TiSnSe4 (P3m1)

This crystal was modelled from TiSnSe4 (P3m1; itself made from SnS2 by substitution) by rearranging the Ti and Sn atoms into a pattern of space group P3m1.

How was it computed?
We optimised the atoms and lattice with plane-wave rVV10 in the DFT code, keeping the symmetry.

Computing times, on virtual CPUs of a shared Intel Xeon (Granite Rapids) server
Method | k-points | One run
rVV10 | 5×5×3 | 2 min on 6 CPUs
r2SCAN | 5×5×3 | 3 min on 2 CPUs
HSE06 | 3×3×2 | 7.9 min on 8 CPUs
One run is the wall time to compute the 24-atom cell from scratch, at fixed geometry with those k-points, plus any analysis of its bands, orbitals and charges, which differs between methods.

The geometry comes from the rVV10 functional, which tends to make lattice constants too large, by up to about 3%.

What does the calculation predict?
Formation energy (eV/atom): rVV10 gives −0.635
Volume per atom (Å³): rVV10 gives 25.25

It has no band gap in rVV10.

What is known of its stability?
In rVV10 another ordering, of space group P3m1, lies 15 meV/atom lower.

Where are the atoms?
The crystal is trigonal, P3m1 (No. 156), with a = 7.601 Å, c = 12.112 Å. Its sites are Ti 3d (0.3385, 0.1693, 0.6265), 1a (0, 0, 0.1350); Sn 1b (1/3, 2/3, 0.6077), 3d (0.0044, 0.5022, 0.1143); Se 1a (0, 0, 0.7447), 3d (0.5059, 0.0118, 0.7451), 3d (0.3221, 0.1610, 0.2512), 1b (1/3, 2/3, 0.2550), 3d (0.1547, 0.3095, 0.9880), 1c (2/3, 1/3, 0.9813), 3d (0.1528, 0.3056, 0.4959), 1c (2/3, 1/3, 0.5028). Ti has 6 Se at 2.54 to 2.71 Å; Sn has 6 Se at 2.73 to 2.82 Å.